Relaxed structures: Sr2PtCu3As4

The amount of Pb in Sr2PtCu3As4 was varied, by putting it in place of one As atom (site 2 of 3) in cells of 40, 20 and 10 atoms. In each cell the atoms and the lattice relaxed.

Sr2PtCu3As4 (P-4m2), relaxed in PBEsol (our DFT code):
{"group": "P-4m2", "cell": {"a": 4.309, "c": 9.921}, "sites": [["As", "1c", 0.5, 0.5, 0.5], ["As", "1d", 0, 0, 0.5], ["As", "2g", 0, 0.5, 0.8668], ["Cu", "1b", 0.5, 0.5, 0], ["Cu", "2g", 0, 0.5, 0.623], ["Pt", "1a", 0, 0, 0], ["Sr", "2g", 0, 0.5, 0.2505]]}

Sr2PtCu3As4 (P-4m2), relaxed in rSCAN (VASP):
{"group": "P-4m2", "cell": {"a": 4.357, "c": 9.972}, "sites": [["As", "1c", 0.5, 0.5, 0.5], ["As", "1d", 0, 0, 0.5], ["As", "2g", 0, 0.5, 0.8671], ["Cu", "1b", 0.5, 0.5, 0], ["Cu", "2g", 0, 0.5, 0.6211], ["Pt", "1a", 0, 0, 0], ["Sr", "2g", 0, 0.5, 0.2504]]}

Sr2PtCu3As4 (P-4m2), relaxed in rMS-RPBEl (VASP):
{"group": "P-4m2", "cell": {"a": 4.353, "c": 10.036}, "sites": [["As", "1c", 0.5, 0.5, 0.5], ["As", "1d", 0, 0, 0.5], ["As", "2g", 0, 0.5, 0.869], ["Cu", "1b", 0.5, 0.5, 0], ["Cu", "2g", 0, 0.5, 0.6225], ["Pt", "1a", 0, 0, 0], ["Sr", "2g", 0, 0.5, 0.2497]]}

Sr2PtCu3As4 (P-4m2), relaxed in HSE06 (our DFT code):
{"group": "P-4m2", "cell": {"a": 4.335, "c": 10.122}, "sites": [["As", "1c", 0.5, 0.5, 0.5], ["As", "1d", 0, 0, 0.5], ["As", "2g", 0, 0.5, 0.8684], ["Cu", "1b", 0.5, 0.5, 0], ["Cu", "2g", 0, 0.5, 0.6259], ["Pt", "1a", 0, 0, 0], ["Sr", "2g", 0, 0.5, 0.2487]]}

Sr2PtCu3As4 (P-4m2), relaxed in HSE12s (our DFT code):
{"group": "P-4m2", "cell": {"a": 4.334, "c": 10.149}, "sites": [["As", "1c", 0.5, 0.5, 0.5], ["As", "1d", 0, 0, 0.5], ["As", "2g", 0, 0.5, 0.8692], ["Cu", "1b", 0.5, 0.5, 0], ["Cu", "2g", 0, 0.5, 0.6271], ["Pt", "1a", 0, 0, 0], ["Sr", "2g", 0, 0.5, 0.2484]]}

Pb substituting for As (site 2 of 3) in Sr2PtCu3As4 (P-4m2), 6.25% Pb, relaxed in r2SCAN (our DFT code):
{"group": "I-4m2", "cell": {"a": 8.783, "c": 19.977}, "sites": [["As", "2b", 0, 0, 0.5], ["As", "4f", 0, 0.5, 0.5004], ["As", "8g", 0.2497, 0.2497, 0], ["As", "8i", 0, 0.2495, 0.6838], ["As", "8i", 0, 0.2501, 0.1855], ["Cu", "8h", 0.2496, 0.2504, 0.75], ["Cu", "8i", 0, 0.2503, 0.5601], ["Cu", "8i", 0, 0.2667, 0.0652], ["Pb", "2a", 0, 0, 0], ["Pt", "2c", 0, 0.5, 0.25], ["Pt", "2d", 0, 0.5, 0.75], ["Pt", "4e", 0, 0, 0.2504], ["Sr", "8i", 0, 0.2466, 0.3746], ["Sr", "8i", 0, 0.2553, 0.8722]]}

Pb substituting for As (site 2 of 3) in Sr2PtCu3As4 (P-4m2), 6.25% Pb, relaxed in PBEsol (our DFT code):
{"group": "I-4m2", "cell": {"a": 8.675, "c": 19.927}, "sites": [["As", "2b", 0, 0, 0.5], ["As", "4f", 0, 0.5, 0.501], ["As", "8g", 0.2492, 0.2492, 0.5], ["As", "8i", 0, 0.2495, 0.6836], ["As", "8i", 0, 0.2502, 0.1849], ["Cu", "8h", 0.2496, 0.2504, 0.75], ["Cu", "8i", 0, 0.2499, 0.5615], ["Cu", "8i", 0, 0.2668, 0.0655], ["Pb", "2a", 0, 0, 0], ["Pt", "2c", 0, 0.5, 0.25], ["Pt", "2d", 0, 0.5, 0.75], ["Pt", "4e", 0, 0, 0.2501], ["Sr", "8i", 0, 0.2469, 0.3744], ["Sr", "8i", 0, 0.2548, 0.8724]]}

Pb substituting for As (site 2 of 3) in Sr2PtCu3As4 (P-4m2), 6.25% Pb, relaxed in HSE06 (our DFT code):
{"group": "I-4m2", "cell": {"a": 8.731, "c": 20.338}, "sites": [["As", "2b", 0, 0, 0.5], ["As", "4f", 0, 0.5, 0.5003], ["As", "8g", 0.2489, 0.2489, 0.5], ["As", "8i", 0, 0.2495, 0.6844], ["As", "8i", 0, 0.2498, 0.1861], ["Cu", "8h", 0.2493, 0.2507, 0.75], ["Cu", "8i", 0, 0.2504, 0.5631], ["Cu", "8i", 0, 0.267, 0.0672], ["Pb", "2a", 0, 0, 0], ["Pt", "2c", 0, 0.5, 0.25], ["Pt", "2d", 0, 0.5, 0.75], ["Pt", "4e", 0, 0, 0.2502], ["Sr", "8i", 0, 0.2462, 0.3734], ["Sr", "8i", 0, 0.2552, 0.8713]]}

Pb substituting for As (site 2 of 3) in Sr2PtCu3As4 (P-4m2), 6.25% Pb, relaxed in HSE12s (our DFT code):
{"group": "I-4m2", "cell": {"a": 8.737, "c": 20.365}, "sites": [["As", "2b", 0, 0, 0.5], ["As", "4f", 0, 0.5, 0.5003], ["As", "8g", 0.2489, 0.2489, 0.5], ["As", "8i", 0, 0.2496, 0.6849], ["As", "8i", 0, 0.2497, 0.1867], ["Cu", "8h", 0.2493, 0.2507, 0.75], ["Cu", "8i", 0, 0.2505, 0.5635], ["Cu", "8i", 0, 0.2669, 0.0677], ["Pb", "2a", 0, 0, 0], ["Pt", "2c", 0, 0.5, 0.25], ["Pt", "2d", 0, 0.5, 0.75], ["Pt", "4e", 0, 0, 0.2504], ["Sr", "8i", 0, 0.2463, 0.3732], ["Sr", "8i", 0, 0.2552, 0.871]]}

Pb substituting for As (site 2 of 3) in Sr2PtCu3As4 (P-4m2), 12.5% Pb, relaxed in r2SCAN (our DFT code):
{"group": "I-42m", "cell": {"a": 6.243, "c": 20.093}, "sites": [["As", "2b", 0, 0, 0.5], ["As", "4c", 0, 0.5, 0], ["As", "8i", 0.2493, 0.2493, 0.6858], ["Cu", "4d", 0, 0.5, 0.25], ["Cu", "8i", 0.2333, 0.2333, 0.5651], ["Pb", "2a", 0, 0, 0], ["Pt", "4e", 0, 0, 0.2489], ["Sr", "8i", 0.2474, 0.2474, 0.3711]]}

Pb substituting for As (site 2 of 3) in Sr2PtCu3As4 (P-4m2), 12.5% Pb, relaxed in PBEsol (our DFT code):
{"group": "I-42m", "cell": {"a": 6.174, "c": 19.999}, "sites": [["As", "2b", 0, 0, 0.5], ["As", "4c", 0, 0.5, 0], ["As", "8i", 0.2495, 0.2495, 0.6856], ["Cu", "4d", 0, 0.5, 0.25], ["Cu", "8i", 0.2338, 0.2338, 0.5657], ["Pb", "2a", 0, 0, 0], ["Pt", "4e", 0, 0, 0.2491], ["Sr", "8i", 0.2476, 0.2476, 0.3713]]}

Pb substituting for As (site 2 of 3) in Sr2PtCu3As4 (P-4m2), 12.5% Pb, relaxed in HSE06 (our DFT code):
{"group": "I-42m", "cell": {"a": 6.24, "c": 20.271}, "sites": [["As", "2b", 0, 0, 0.5], ["As", "4c", 0, 0.5, 0], ["As", "8i", 0.25, 0.25, 0.6869], ["Cu", "4d", 0, 0.5, 0.25], ["Cu", "8i", 0.2332, 0.2332, 0.5666], ["Pb", "2a", 0, 0, 0], ["Pt", "4e", 0, 0, 0.2492], ["Sr", "8i", 0.2473, 0.2473, 0.3704]]}

Pb substituting for As (site 2 of 3) in Sr2PtCu3As4 (P-4m2), 12.5% Pb, relaxed in HSE12s (our DFT code):
{"group": "I-42m", "cell": {"a": 6.246, "c": 20.288}, "sites": [["As", "2b", 0, 0, 0.5], ["As", "4c", 0, 0.5, 0], ["As", "8i", 0.2499, 0.2499, 0.1874], ["Cu", "4d", 0, 0.5, 0.25], ["Cu", "8i", 0.2333, 0.2333, 0.567], ["Pb", "2a", 0, 0, 0], ["Pt", "4e", 0, 0, 0.2492], ["Sr", "8i", 0.2472, 0.2472, 0.3703]]}

Pb substituting for As (site 2 of 3) in Sr2PtCu3As4 (P-4m2), 25% Pb, relaxed in r2SCAN (our DFT code):
10
Lattice="4.4031 0 0 0 4.4031 0 0 0 10.4135" pbc="T T T"
Pt 0 0 0
Cu 2.202 2.202 0
As 2.202 0 1.305
Sr 0 2.202 2.436
Cu 2.202 0 3.698
Pb 0 0 5.207
As 2.202 2.202 5.207
Cu 0 2.202 6.716
Sr 2.202 0 7.977
As 0 2.202 9.108

Pb substituting for As (site 2 of 3) in Sr2PtCu3As4 (P-4m2), 25% Pb, relaxed in PBEsol (our DFT code):
10
Lattice="4.3646 0 0 0 4.3646 0 0 0 10.3272" pbc="T T T"
Pt 0 0 0
Cu 2.182 2.182 0
As 2.182 0 1.294
Sr 0 2.182 2.422
Cu 2.182 0 3.667
Pb 0 0 5.164
As 2.182 2.182 5.164
Cu 0 2.182 6.66
Sr 2.182 0 7.905
As 0 2.182 9.033

Pb substituting for As (site 2 of 3) in Sr2PtCu3As4 (P-4m2), 25% Pb, relaxed in rSCAN (VASP):
10
Lattice="4.3995 0 0 0 4.3995 0 0 0 10.4349" pbc="T T T"
Pt 0 0 0
Cu 2.2 2.2 0
As 2.2 0 1.31
Sr 0 2.2 2.439
Cu 2.2 0 3.703
Pb 0 0 5.217
As 2.2 2.2 5.217
Cu 0 2.2 6.731
Sr 2.2 0 7.996
As 0 2.2 9.125

Pb substituting for As (site 2 of 3) in Sr2PtCu3As4 (P-4m2), 25% Pb, relaxed in rMS-RPBEl (VASP):
10
Lattice="4.4251 0 0 0 4.4251 0 0 0 10.392" pbc="T T T"
Pt 0 0 0
Cu 2.213 2.213 0
As 2.213 0 1.277
Sr 0 2.213 2.442
Cu 2.213 0 3.696
Pb 0 0 5.196
As 2.213 2.213 5.196
Cu 0 2.213 6.696
Sr 2.213 0 7.95
As 0 2.213 9.115

Pb substituting for As (site 2 of 3) in Sr2PtCu3As4 (P-4m2), 25% Pb, relaxed in HSE06 (our DFT code):
10
Lattice="4.3882 0 0 0 4.3882 0 0 0 10.5708" pbc="T T T"
Pt 0 0 0
Cu 2.194 2.194 0
As 2.194 0 1.31
Sr 0 2.194 2.448
Cu 2.194 0 3.718
Pb 0 0 5.285
As 2.194 2.194 5.285
Cu 0 2.194 6.853
Sr 2.194 0 8.123
As 0 2.194 9.261

Pb substituting for As (site 2 of 3) in Sr2PtCu3As4 (P-4m2), 25% Pb, relaxed in HSE12s (our DFT code):
10
Lattice="4.3894 0 0 0 4.3894 0 0 0 10.5954" pbc="T T T"
Pt 0 0 0
Cu 2.195 2.195 0
As 2.195 0 1.306
Sr 0 2.195 2.445
Cu 2.195 0 3.719
Pb 0 0 5.298
As 2.195 2.195 5.298
Cu 0 2.195 6.877
Sr 2.195 0 8.151
As 0 2.195 9.289
